Relaxed structures: Y2Ir2Cu

A uniaxial stress strained Y2Ir2Cu along [010]. Positive strain is tensile. Indices refer to the conventional cell of the ordered crystal (Immm). The atoms and the rest of the lattice relaxed, so that the only stress is the imposed one.

Y2Ir2Cu (Immm), relaxed in r2SCAN+SOC:
{"group": "Immm", "cell": {"a": 4.208, "b": 5.629, "c": 8.24}, "sites": [["Cu", "2b", 0, 0.5, 0.5], ["Ir", "4g", 0, 0.2705, 0], ["Y", "4i", 0, 0, 0.2947]]}

Y2Ir2Cu (Immm), -1.5% uniaxial strain along [010], relaxed in r2SCAN:
{"group": "Immm", "cell": {"a": 4.226, "b": 5.59, "c": 8.225}, "sites": [["Cu", "2b", 0, 0.5, 0.5], ["Ir", "4g", 0, 0.2697, 0], ["Y", "4i", 0, 0, 0.2949]]}

Y2Ir2Cu (Immm), -1.5% uniaxial strain along [010], relaxed in PBEsol:
{"group": "Immm", "cell": {"a": 4.2, "b": 5.522, "c": 8.179}, "sites": [["Cu", "2b", 0, 0.5, 0.5], ["Ir", "4g", 0, 0.2679, 0], ["Y", "4i", 0, 0, 0.2957]]}

Y2Ir2Cu (Immm), -1.5% uniaxial strain along [010], relaxed in r2SCAN+SOC:
{"group": "Immm", "cell": {"a": 4.244, "b": 5.544, "c": 8.269}, "sites": [["Cu", "2b", 0, 0.5, 0.5], ["Ir", "4g", 0, 0.2691, 0], ["Y", "4i", 0, 0, 0.2955]]}

Y2Ir2Cu (Immm), -1.5% uniaxial strain along [010], relaxed in HSE06:
{"group": "Immm", "cell": {"a": 4.238, "b": 5.636, "c": 8.156}, "sites": [["Cu", "2b", 0, 0.5, 0.5], ["Ir", "4g", 0, 0.2729, 0], ["Y", "4i", 0, 0, 0.2934]]}

Y2Ir2Cu (Immm), -3% uniaxial strain along [010], relaxed in r2SCAN:
{"group": "Immm", "cell": {"a": 4.262, "b": 5.505, "c": 8.255}, "sites": [["Cu", "2b", 0, 0.5, 0.5], ["Ir", "4g", 0, 0.2685, 0], ["Y", "4i", 0, 0, 0.2956]]}

Y2Ir2Cu (Immm), -3% uniaxial strain along [010], relaxed in PBEsol:
{"group": "Immm", "cell": {"a": 4.234, "b": 5.438, "c": 8.211}, "sites": [["Cu", "2b", 0, 0.5, 0.5], ["Ir", "4g", 0, 0.2665, 0], ["Y", "4i", 0, 0, 0.2966]]}

Y2Ir2Cu (Immm), -3% uniaxial strain along [010], relaxed in r2SCAN+SOC:
{"group": "Immm", "cell": {"a": 4.278, "b": 5.46, "c": 8.305}, "sites": [["Cu", "2b", 0, 0.5, 0.5], ["Ir", "4g", 0, 0.2678, 0], ["Y", "4i", 0, 0, 0.2965]]}

Y2Ir2Cu (Immm), -3% uniaxial strain along [010], relaxed in HSE06:
{"group": "Immm", "cell": {"a": 4.279, "b": 5.55, "c": 8.188}, "sites": [["Cu", "2b", 0, 0.5, 0.5], ["Ir", "4g", 0, 0.2722, 0], ["Y", "4i", 0, 0, 0.2937]]}

Y2Ir2Cu (Immm), -4.5% uniaxial strain along [010], relaxed in r2SCAN:
{"group": "Immm", "cell": {"a": 4.297, "b": 5.42, "c": 8.292}, "sites": [["Cu", "2b", 0, 0.5, 0.5], ["Ir", "4g", 0, 0.2674, 0], ["Y", "4i", 0, 0, 0.2964]]}

Y2Ir2Cu (Immm), -4.5% uniaxial strain along [010], relaxed in PBEsol:
{"group": "Immm", "cell": {"a": 4.268, "b": 5.354, "c": 8.25}, "sites": [["Cu", "2b", 0, 0.5, 0.5], ["Ir", "4g", 0, 0.2654, 0], ["Y", "4i", 0, 0, 0.2973]]}

Y2Ir2Cu (Immm), -4.5% uniaxial strain along [010], relaxed in r2SCAN+SOC:
{"group": "Immm", "cell": {"a": 4.312, "b": 5.375, "c": 8.348}, "sites": [["Cu", "2b", 0, 0.5, 0.5], ["Ir", "4g", 0, 0.2665, 0], ["Y", "4i", 0, 0, 0.2975]]}

Y2Ir2Cu (Immm), -4.5% uniaxial strain along [010], relaxed in HSE06:
{"group": "Immm", "cell": {"a": 4.318, "b": 5.464, "c": 8.226}, "sites": [["Cu", "2b", 0, 0.5, 0.5], ["Ir", "4g", 0, 0.2713, 0], ["Y", "4i", 0, 0, 0.2942]]}

Y2Ir2Cu (Immm), -4.5% uniaxial strain along [010], other dimensions held, relaxed in r2SCAN:
{"group": "Immm", "cell": {"a": 4.192, "b": 5.42, "c": 8.199}, "sites": [["Cu", "2b", 0, 0.5, 0.5], ["Ir", "4g", 0, 0.266, 0], ["Y", "4i", 0, 0, 0.2968]]}

Y2Ir2Cu (Immm), -4.5% uniaxial strain along [010], other dimensions held, relaxed in PBEsol:
{"group": "Immm", "cell": {"a": 4.165, "b": 5.354, "c": 8.153}, "sites": [["Cu", "2b", 0, 0.5, 0.5], ["Ir", "4g", 0, 0.2646, 0], ["Y", "4i", 0, 0, 0.2975]]}

Y2Ir2Cu (Immm), -4.5% uniaxial strain along [010], other dimensions held, relaxed in r2SCAN+SOC:
{"group": "Immm", "cell": {"a": 4.208, "b": 5.375, "c": 8.24}, "sites": [["Cu", "2b", 0, 0.5, 0.5], ["Ir", "4g", 0, 0.2654, 0], ["Y", "4i", 0, 0, 0.2976]]}

Y2Ir2Cu (Immm), -4.5% uniaxial strain along [010], other dimensions held, relaxed in HSE06:
{"group": "Immm", "cell": {"a": 4.201, "b": 5.464, "c": 8.124}, "sites": [["Cu", "2b", 0, 0.5, 0.5], ["Ir", "4g", 0, 0.2695, 0], ["Y", "4i", 0, 0, 0.2949]]}
